Relaxed structures: Cd5ZnSeTe5

One point defect at a time was put into Cd5ZnSeTe5: Se interstitial; Cu interstitial. The perfect cell has 36 atoms. Its lattice was held, and the atoms relaxed.

Cd5ZnSeTe5 (Cm), relaxed in r2SCAN+D3(BJ):
{"group": "Cm", "cell": {"a": 16.693, "b": 4.497, "c": 10.77, "beta": 105.91}, "sites": [["Cd", "2a", 0.1107, 0, 0.2242], ["Cd", "2a", 0.2179, 0.5, 0.9236], ["Cd", "2a", 0.27, 0.5, 0.5685], ["Cd", "2a", 0.3889, 0, 0.2825], ["Cd", "2a", 0.447, 0, 0.8852], ["Se", "2a", 0.1408, 0.5, 0.6715], ["Te", "2a", 0.1009, 0.5, 0.0684], ["Te", "2a", 0.2635, 0, 0.4114], ["Te", "2a", 0.3197, 0, 0.0095], ["Te", "2a", 0.4376, 0.5, 0.727], ["Te", "2a", 0.4914, 0.5, 0.363], ["Zn", "2a", 0.0616, 0, 0.6152]]}

A neutral Se interstitial in Cd5ZnSeTe5 (Cm), 36-atom cell, relaxed in r2SCAN:
37
Lattice="-8.3999 -6.7866 0.0191 -8.3999 6.7866 0.0191 2.9333 0 -10.428" pbc="T T T"
Cd -9.272 0.101 -10
Cd -0.895 -2.171 -9.731
Cd -0.909 2.196 -9.649
Cd -4.76 -4.633 -9.152
Cd -4.9 -0.038 -9.153
Cd -4.84 4.494 -9.176
Te -5.162 -2.351 -7.563
Te -13.542 -0.077 -7.472
Se -9.17 1.135 -7.542
Te -5.085 2.242 -7.534
Se -8.796 4.742 -7.067
Se -8.793 -4.693 -6.988
Zn -7.517 2.654 -6.542
Zn -7.513 -2.666 -6.372
Zn 0.825 -0.001 -6.395
Se -8.798 -0.611 -5.966
Cd -2.813 -2.382 -5.93
Cd -2.813 2.128 -5.82
Cd -11.459 -0.35 -5.585
Te -11.573 2.139 -4.282
Te -3.195 -0.163 -4.238
Te -11.692 -2.59 -3.973
Te -7.197 2.202 -3.902
Te -7.129 -2.441 -3.721
Te -15.547 -0.116 -3.726
Cd -5.632 -4.667 -2.985
Cd -5.748 -0.069 -3.024
Cd -5.819 4.357 -2.775
Cd -9.543 2.183 -2.379
Cd -1.162 -0.098 -2.318
Cd -9.507 -2.473 -2.247
Te -9.723 -0.102 -0.777
Te -9.789 4.409 -0.681
Te -9.793 -4.69 -0.58
Te -5.379 0.024 -0.156
Te -13.73 2.377 -0.187
Te -13.659 -2.262 0.024

A neutral Se interstitial in Cd5ZnSeTe5 (Cm), 36-atom cell, relaxed in PBEsol:
37
Lattice="-8.3146 -6.7239 0.0186 -8.3146 6.7239 0.0186 2.9031 0 -10.3192" pbc="T T T"
Cd -9.172 0.095 -9.879
Cd -0.889 -2.148 -9.643
Cd -0.913 2.179 -9.571
Cd -4.855 -0.06 -9.058
Cd -4.782 4.447 -9.07
Cd -4.697 -4.616 -9.046
Te -5.1 -2.35 -7.484
Te -5.048 2.203 -7.461
Te -13.365 -0.089 -7.366
Se -9.159 1.135 -7.45
Se -8.714 4.711 -7.007
Se -8.721 -4.657 -6.935
Zn -7.468 2.627 -6.504
Zn -7.451 -2.656 -6.333
Zn 0.832 0.005 -6.339
Cd -2.779 -2.361 -5.869
Se -8.607 -0.572 -5.835
Cd -2.797 2.099 -5.766
Cd -11.269 -0.343 -5.504
Te -3.171 -0.166 -4.193
Te -11.455 2.127 -4.23
Te -11.575 -2.575 -3.937
Te -7.136 2.186 -3.878
Te -7.08 -2.388 -3.688
Te -15.391 -0.099 -3.691
Cd -5.586 -4.602 -2.963
Cd -5.695 -0.05 -2.989
Cd -5.771 4.324 -2.765
Cd -1.154 -0.098 -2.298
Cd -9.445 2.172 -2.341
Cd -9.426 -2.467 -2.208
Te -9.626 -0.105 -0.772
Te -9.682 4.375 -0.667
Te -9.686 -4.662 -0.56
Te -5.334 0.022 -0.161
Te -13.584 2.353 -0.188
Te -13.524 -2.239 0.004

A neutral Se interstitial in Cd5ZnSeTe5 (Cm), 36-atom cell, relaxed in r2SCAN+D3(BJ):
37
Lattice="-8.3467 -6.746 0.0244 -8.3467 6.746 0.0244 2.9214 0 -10.3657" pbc="T T T"
Te -10.652 -2.238 -10.317
Cd -9.201 0.113 -9.931
Cd -0.888 -2.143 -9.679
Cd -0.901 2.187 -9.59
Cd -4.704 -4.62 -9.086
Cd -4.865 -0.041 -9.094
Cd -4.808 4.463 -9.105
Te -5.123 -2.343 -7.518
Se -9.145 1.146 -7.489
Te -5.061 2.219 -7.476
Te -13.439 -0.081 -7.399
Se -8.738 4.732 -7.026
Se -8.739 -4.664 -6.941
Zn -7.481 2.651 -6.505
Zn 0.832 0.009 -6.355
Zn -7.464 -2.651 -6.347
Cd -2.785 -2.376 -5.902
Se -8.703 -0.589 -5.916
Cd -2.794 2.107 -5.782
Cd -11.355 -0.37 -5.532
Te -11.491 2.12 -4.256
Te -3.178 -0.175 -4.211
Te -11.619 -2.592 -3.927
Te -7.153 2.2 -3.881
Te -7.085 -2.425 -3.705
Te -15.449 -0.117 -3.692
Cd -5.589 -4.64 -2.98
Cd -5.717 -0.062 -3.012
Cd -5.786 4.333 -2.735
Cd -9.479 2.169 -2.355
Cd -1.156 -0.1 -2.303
Cd -9.436 -2.479 -2.221
Te -9.661 -0.11 -0.772
Te -9.728 4.379 -0.667
Te -9.727 -4.675 -0.554
Te -5.355 0.036 -0.164
Te -13.643 2.376 -0.193

A neutral Cu interstitial in Cd5ZnSeTe5 (Cm), 36-atom cell, relaxed in r2SCAN:
37
Lattice="-8.3999 -6.7866 0.0191 -8.3999 6.7866 0.0191 2.9333 0 -10.428" pbc="T T T"
Cd -0.921 -2.267 -9.697
Cd -9.321 0.002 -9.678
Cd -0.939 2.261 -9.698
Cd -4.881 -4.526 -9.394
Cd -4.838 0.045 -9.294
Cd -4.838 4.477 -9.294
Te -5.224 -2.284 -7.61
Te -13.624 0.019 -7.591
Te -5.187 2.261 -7.607
Se -8.804 -4.526 -7.068
Se -8.755 0 -7.072
Se -8.755 4.522 -7.072
Cu -4.333 -4.526 -6.62
Zn -7.722 -2.284 -6.495
Zn 0.678 0.019 -6.514
Zn -7.674 2.261 -6.515
Cd -2.776 -2.229 -5.978
Cd -11.176 -0.036 -5.959
Cd -2.847 2.261 -5.977
Te -11.608 -2.257 -4.323
Te -3.208 -0.007 -4.342
Te -11.602 2.261 -4.258
Te -7.171 -2.264 -3.872
Te -15.571 -0.001 -3.853
Te -7.137 2.261 -3.881
Cd -5.749 -4.526 -2.991
Cd -5.707 -0.015 -3.01
Cd -5.707 4.537 -3.01
Cd -9.563 -2.257 -2.408
Cd -1.163 -0.008 -2.427
Cd -9.448 2.261 -2.316
Te -9.889 -4.526 -0.789
Te -9.843 -0.018 -0.744
Te -9.843 4.54 -0.744
Te -13.693 -2.254 -0.156
Te -5.293 -0.011 -0.175
Te -13.689 2.261 -0.158

A neutral Cu interstitial in Cd5ZnSeTe5 (Cm), 36-atom cell, relaxed in PBEsol:
37
Lattice="-8.3146 -6.7239 0.0186 -8.3146 6.7239 0.0186 2.9031 0 -10.3192" pbc="T T T"
Cd -0.919 -2.251 -9.598
Cd -9.234 0.007 -9.58
Cd -0.938 2.24 -9.602
Cd -4.831 -4.484 -9.288
Cd -4.783 0.045 -9.199
Cd -4.783 4.435 -9.199
Te -5.174 -2.256 -7.529
Te -13.488 0.012 -7.51
Te -5.132 2.24 -7.525
Se -8.72 -4.484 -6.997
Se -8.67 0 -7
Se -8.67 4.48 -7
Cu -4.257 -4.484 -6.565
Zn -7.6 2.24 -6.451
Zn -7.649 -2.264 -6.429
Zn 0.666 0.02 -6.447
Cd -2.754 -2.216 -5.912
Cd -11.069 -0.028 -5.893
Cd -2.821 2.24 -5.909
Te -11.49 -2.234 -4.278
Te -3.176 -0.01 -4.297
Te -11.476 2.24 -4.199
Te -7.099 -2.242 -3.831
Te -15.413 -0.002 -3.812
Te -7.057 2.24 -3.843
Cd -5.691 -4.484 -2.969
Cd -5.649 -0.017 -2.98
Cd -5.649 4.497 -2.98
Cd -9.466 -2.237 -2.378
Cd -1.152 -0.007 -2.397
Cd -9.339 2.24 -2.284
Te -9.791 -4.484 -0.778
Te -9.746 -0.019 -0.733
Te -9.746 4.499 -0.733
Te -13.55 -2.231 -0.162
Te -5.235 -0.013 -0.181
Te -13.554 2.24 -0.166

A neutral Cu interstitial in Cd5ZnSeTe5 (Cm), 36-atom cell, relaxed in r2SCAN+D3(BJ):
37
Lattice="-8.3467 -6.746 0.0244 -8.3467 6.746 0.0244 2.9214 0 -10.3657" pbc="T T T"
Cd -0.913 -2.255 -9.631
Cd -9.26 0.004 -9.607
Cd -0.929 2.247 -9.635
Cd -4.853 -4.499 -9.332
Cd -4.804 0.046 -9.233
Cd -4.804 4.448 -9.233
Te -5.193 -2.264 -7.562
Te -5.154 2.247 -7.552
Te -13.539 0.012 -7.538
Se -8.736 -4.499 -7.017
Se -8.691 0.001 -7.019
Se -8.691 4.493 -7.019
Cu -4.306 -4.499 -6.571
Zn -7.671 -2.268 -6.454
Zn 0.676 0.017 -6.478
Zn -7.626 2.247 -6.471
Cd -2.755 -2.219 -5.944
Cd -11.102 -0.032 -5.919
Cd -2.819 2.247 -5.945
Te -11.53 -2.244 -4.294
Te -3.184 -0.008 -4.318
Te -11.515 2.247 -4.214
Te -7.085 2.247 -3.855
Te -7.117 -2.252 -3.848
Te -15.464 0 -3.823
Cd -5.702 -4.499 -2.968
Cd -5.663 -0.016 -2.987
Cd -5.663 4.511 -2.987
Cd -9.493 -2.242 -2.39
Cd -1.146 -0.009 -2.414
Cd -9.374 2.247 -2.289
Te -9.835 -4.499 -0.784
Te -9.789 -0.02 -0.733
Te -9.789 4.514 -0.733
Te -5.263 -0.012 -0.17
Te -13.61 -2.24 -0.146
Te -13.609 2.247 -0.145
